Relaxed structures: Au2InSn2Sb

In Au2InSn2Sb, a fraction x of the Sn atoms was replaced by Bi. Every composition used one cell of 12 atoms with 4 of these sites, and the atoms and the lattice relaxed.

Au2InSn2Sb (P-4m2), relaxed in OFR2 (VASP):
{"group": "P-4m2", "cell": {"a": 4.719, "c": 6.667}, "sites": [["Au", "2g", 0, 0.5, 0.7591], ["In", "1a", 0, 0, 0], ["Sb", "1d", 0, 0, 0.5], ["Sn", "1b", 0.5, 0.5, 0], ["Sn", "1c", 0.5, 0.5, 0.5]]}

Au2InSn2Sb (P-4m2), relaxed in r2SCAN+SOC (our DFT code):
{"group": "P-4m2", "cell": {"a": 4.744, "c": 6.703}, "sites": [["Au", "2g", 0, 0.5, 0.76], ["In", "1a", 0, 0, 0], ["Sb", "1d", 0, 0, 0.5], ["Sn", "1b", 0.5, 0.5, 0], ["Sn", "1c", 0.5, 0.5, 0.5]]}

Au2InSn2Sb (P-4m2), relaxed in HSE06 (our DFT code):
{"group": "P-4m2", "cell": {"a": 4.755, "c": 6.714}, "sites": [["Au", "2g", 0, 0.5, 0.7572], ["In", "1a", 0, 0, 0], ["Sb", "1d", 0, 0, 0.5], ["Sn", "1b", 0.5, 0.5, 0], ["Sn", "1c", 0.5, 0.5, 0.5]]}

Au4In2Sn3BiSb2 (I-42m), relaxed in PBEsol (our DFT code):
{"group": "I-42m", "cell": {"a": 6.695, "c": 13.472}, "sites": [["Au", "8i", 0.2435, 0.2435, 0.6313], ["Bi", "2a", 0, 0, 0], ["In", "4d", 0, 0.5, 0.25], ["Sb", "4c", 0, 0.5, 0], ["Sn", "2b", 0, 0, 0.5], ["Sn", "4e", 0, 0, 0.248]]}

Au4In2Sn3BiSb2 (I-42m), relaxed in r2SCAN+SOC (our DFT code):
{"group": "I-42m", "cell": {"a": 6.741, "c": 13.553}, "sites": [["Au", "8i", 0.2403, 0.2403, 0.6335], ["Bi", "2a", 0, 0, 0], ["In", "4d", 0, 0.5, 0.25], ["Sb", "4c", 0, 0.5, 0], ["Sn", "2b", 0, 0, 0.5], ["Sn", "4e", 0, 0, 0.2465]]}

Au2InSnBiSb (P-4m2), relaxed in r2SCAN (our DFT code):
{"group": "P-4m2", "cell": {"a": 4.811, "c": 6.777}, "sites": [["Au", "2g", 0, 0.5, 0.7746], ["Bi", "1c", 0.5, 0.5, 0.5], ["In", "1a", 0, 0, 0], ["Sb", "1d", 0, 0, 0.5], ["Sn", "1b", 0.5, 0.5, 0]]}

Au2InSnBiSb (P-4m2), relaxed in PBEsol (our DFT code):
{"group": "P-4m2", "cell": {"a": 4.769, "c": 6.733}, "sites": [["Au", "2g", 0, 0.5, 0.7688], ["Bi", "1c", 0.5, 0.5, 0.5], ["In", "1a", 0, 0, 0], ["Sb", "1d", 0, 0, 0.5], ["Sn", "1b", 0.5, 0.5, 0]]}

Au2InSnBiSb (P-4m2), relaxed in OFR2 (VASP):
{"group": "P-4m2", "cell": {"a": 4.774, "c": 6.73}, "sites": [["Au", "2g", 0, 0.5, 0.7722], ["Bi", "1c", 0.5, 0.5, 0.5], ["In", "1a", 0, 0, 0], ["Sb", "1d", 0, 0, 0.5], ["Sn", "1b", 0.5, 0.5, 0]]}

Au2InSnBiSb (P-4m2), relaxed in r2SCAN+SOC (our DFT code):
{"group": "P-4m2", "cell": {"a": 4.801, "c": 6.806}, "sites": [["Au", "2g", 0, 0.5, 0.7776], ["Bi", "1c", 0.5, 0.5, 0.5], ["In", "1a", 0, 0, 0], ["Sb", "1d", 0, 0, 0.5], ["Sn", "1b", 0.5, 0.5, 0]]}

Au2InSnBiSb (P-4m2), relaxed in HSE06 (our DFT code):
{"group": "P-4m2", "cell": {"a": 4.807, "c": 6.766}, "sites": [["Au", "2g", 0, 0.5, 0.769], ["Bi", "1c", 0.5, 0.5, 0.5], ["In", "1a", 0, 0, 0], ["Sb", "1d", 0, 0, 0.5], ["Sn", "1b", 0.5, 0.5, 0]]}

Au4In2SnBi3Sb2 (I-42m), relaxed in PBEsol (our DFT code):
{"group": "I-42m", "cell": {"a": 6.79, "c": 13.518}, "sites": [["Au", "8i", 0.2406, 0.2406, 0.3815], ["Bi", "2a", 0, 0, 0], ["Bi", "4e", 0, 0, 0.2466], ["In", "4c", 0, 0.5, 0], ["Sb", "4d", 0, 0.5, 0.25], ["Sn", "2b", 0, 0, 0.5]]}

Au4In2SnBi3Sb2 (I-42m), relaxed in r2SCAN+SOC (our DFT code):
{"group": "I-42m", "cell": {"a": 6.836, "c": 13.711}, "sites": [["Au", "8i", 0.2366, 0.2366, 0.3842], ["Bi", "2a", 0, 0, 0], ["Bi", "4e", 0, 0, 0.2443], ["In", "4c", 0, 0.5, 0], ["Sb", "4d", 0, 0.5, 0.25], ["Sn", "2b", 0, 0, 0.5]]}

Au2InBi2Sb (P-4m2), relaxed in r2SCAN (our DFT code):
{"group": "P-4m2", "cell": {"a": 4.864, "c": 6.88}, "sites": [["Au", "2g", 0, 0.5, 0.7564], ["Bi", "1b", 0.5, 0.5, 0], ["Bi", "1c", 0.5, 0.5, 0.5], ["In", "1a", 0, 0, 0], ["Sb", "1d", 0, 0, 0.5]]}

Au2InBi2Sb (P-4m2), relaxed in PBEsol (our DFT code):
{"group": "P-4m2", "cell": {"a": 4.824, "c": 6.811}, "sites": [["Au", "2g", 0, 0.5, 0.7538], ["Bi", "1b", 0.5, 0.5, 0], ["Bi", "1c", 0.5, 0.5, 0.5], ["In", "1a", 0, 0, 0], ["Sb", "1d", 0, 0, 0.5]]}

Au2InBi2Sb (P-4m2), relaxed in OFR2 (VASP):
{"group": "P-4m2", "cell": {"a": 4.824, "c": 6.821}, "sites": [["Au", "2g", 0, 0.5, 0.7556], ["Bi", "1b", 0.5, 0.5, 0], ["Bi", "1c", 0.5, 0.5, 0.5], ["In", "1a", 0, 0, 0], ["Sb", "1d", 0, 0, 0.5]]}

Au2InBi2Sb (P-4m2), relaxed in r2SCAN+SOC (our DFT code):
{"group": "P-4m2", "cell": {"a": 4.872, "c": 6.882}, "sites": [["Au", "2g", 0, 0.5, 0.7558], ["Bi", "1b", 0.5, 0.5, 0], ["Bi", "1c", 0.5, 0.5, 0.5], ["In", "1a", 0, 0, 0], ["Sb", "1d", 0, 0, 0.5]]}

Au2InBi2Sb (P-4m2), relaxed in HSE06 (our DFT code):
{"group": "P-4m2", "cell": {"a": 4.859, "c": 6.864}, "sites": [["Au", "2g", 0, 0.5, 0.753], ["Bi", "1b", 0.5, 0.5, 0], ["Bi", "1c", 0.5, 0.5, 0.5], ["In", "1a", 0, 0, 0], ["Sb", "1d", 0, 0, 0.5]]}
